Relaxed structures: GeAs2Te4

In GeAs2Te4, one Ge atom in 4 was replaced by Ti or Ru. All runs used one cell of 28 atoms, in which the atoms and the lattice relaxed.

Ti substituting for Ge in GeAs2Te4 (R-3m), 1 in 4, spin-polarized, relaxed in r2SCAN+rVV10 (doubtful):
{"group": "R-3m", "cell": {"a": 8.182, "c": 40.14}, "sites": [["As", "6c", 0, 0, 0.4282], ["As", "18h", 0.0024, 0.5012, 0.5784], ["Ge", "9e", 0, 0.5, 0], ["Te", "6c", 0, 0, 0.127], ["Te", "6c", 0, 0, 0.2905], ["Te", "18h", 0.0002, 0.5001, 0.1286], ["Te", "18h", 0.0098, 0.5049, 0.7083], ["Ti", "3a", 0, 0, 0]]}

Ti substituting for Ge in GeAs2Te4 (R-3m), 1 in 4, spin-polarized, relaxed in rVV10:
{"group": "R-3m", "cell": {"a": 8.441, "c": 39.783}, "sites": [["As", "6c", 0, 0, 0.4306], ["As", "18h", 0.0012, 0.5006, 0.5757], ["Ge", "9e", 0, 0.5, 0], ["Te", "6c", 0, 0, 0.1305], ["Te", "6c", 0, 0, 0.2889], ["Te", "18h", 0.0012, 0.5006, 0.8688], ["Te", "18h", 0.015, 0.5075, 0.7088], ["Ti", "3a", 0, 0, 0]]}

Ru substituting for Ge in GeAs2Te4 (R-3m), 1 in 4, relaxed in r2SCAN+rVV10:
{"group": "R-3m", "cell": {"a": 8.157, "c": 39.912}, "sites": [["As", "6c", 0, 0, 0.4273], ["As", "18h", 0.0047, 0.5023, 0.5797], ["Ge", "9e", 0, 0.5, 0], ["Ru", "3a", 0, 0, 0], ["Te", "6c", 0, 0, 0.127], ["Te", "6c", 0, 0, 0.2908], ["Te", "18h", 0.0023, 0.5012, 0.1276], ["Te", "18h", 0.025, 0.5125, 0.7058]]}

Ru substituting for Ge in GeAs2Te4 (R-3m), 1 in 4, relaxed in rVV10:
{"group": "R-3m", "cell": {"a": 8.387, "c": 39.756}, "sites": [["As", "6c", 0, 0, 0.4294], ["As", "18h", 0.0042, 0.5021, 0.577], ["Ge", "9e", 0, 0.5, 0], ["Ru", "3a", 0, 0, 0], ["Te", "6c", 0, 0, 0.1304], ["Te", "6c", 0, 0, 0.2892], ["Te", "18h", 0.0032, 0.5016, 0.1305], ["Te", "18h", 0.028, 0.514, 0.7067]]}
